La4SnP (P4/mmm)

This crystal was built from Sr4SnP (P4/mmm) by replacing Sr by La.

How was it computed?
Our DFT code relaxed the cell in r2SCAN, with our DFT code's soft PAW datasets, plane waves to 500 eV, Gaussian smearing of 0.1 eV. A copy was also relaxed with PBEsol (our DFT code).

Computing times, on virtual CPUs of a shared AMD EPYC server
Method | k-points | One run
r2SCAN (our DFT code) | 7×7×5 | 40 s on 1 CPU
PBEsol (our DFT code) | 7×7×5 | 24 s on 1 CPU
MS1 (VASP) | 7×7×5 | not given
MS2 (VASP) | 7×7×5 | not given
HSE06 (our DFT code) | 6×6×4 | 55 s on 4 CPUs
HSE12+SOC (our DFT code) | 6×6×4 | 2.9 min on 12 CPUs
One run is the wall time to compute the 6-atom cell from scratch, at fixed geometry with those k-points, plus any analysis of its bands, orbitals and charges, which differs between methods.

The formation energy's elemental references include orthorhombic P. The plasma energy is the unscreened one, from the bands' slopes on the Fermi surface, which was sampled on a fine grid of its own, and not on the k-mesh. It is not the plasmon's energy, which is shifted by transitions between bands. Among metals that have been measured, Drude fits to optical data mostly come within 10% of such values for simple and noble metals. They are up to about 40% lower for transition metals and their compounds, and lower still for strongly correlated ones. The mean over directions is a root mean square. The resistivity is only the part that phonons cause in a perfect, ordered crystal, by the Boltzmann equation with harmonic phonons and no thermal expansion. In tests, half of 74 compounds measured 1.1 to 2 times r2SCAN's value, or 1.2 to 2.1 times PBEsol's, in part from their defects. A quarter measured more, carbides often several times as much, and a few about a third less than was computed. The mean over directions is the inverse of the mean conductivity, and is near a polycrystal's value.

Where are the atoms?
The crystal is tetragonal (P4/mmm). Its primitive cell in JSON:
{"lattice_angstrom": [[5.1716, 0.0, 0.0], [0.0, 5.1716, 0.0], [0.0, 0.0, 7.4161]], "species": ["P", "La", "La", "La", "La", "Sn"], "fractional": [[0.5, 0.5, 0.5], [0.0, 0.5, 0.269], [0.0, 0.5, 0.731], [0.5, 0.0, 0.269], [0.5, 0.0, 0.731], [0.0, 0.0, 0.0]]}

What does the calculation predict?
Property | r2SCAN | PBEsol
Formation energy (eV/atom) | −0.832 | −0.705
Volume per atom (Å³) | 33.06 | 31.50
Resistivity from phonons at 300 K (mean over directions), in μΩ cm | 48.1 | 58.6
Drude plasma energy (mean over directions), in eV | 2.73 | 2.85

It has no band gap in r2SCAN, and the states at the Fermi level are mainly La d. It has none in HSE06 or HSE12+SOC either. LDA in the program GPAW has no result, as it didn't converge within the allowed steps.

What is known of its stability?
At 0 K, r2SCAN finds no imaginary vibration in a supercell of 48 atoms, though the machine-learned potential PET-MAD-S 1.6 finds it unstable, with imaginary vibration at the zone centre (down to 32i cm⁻¹).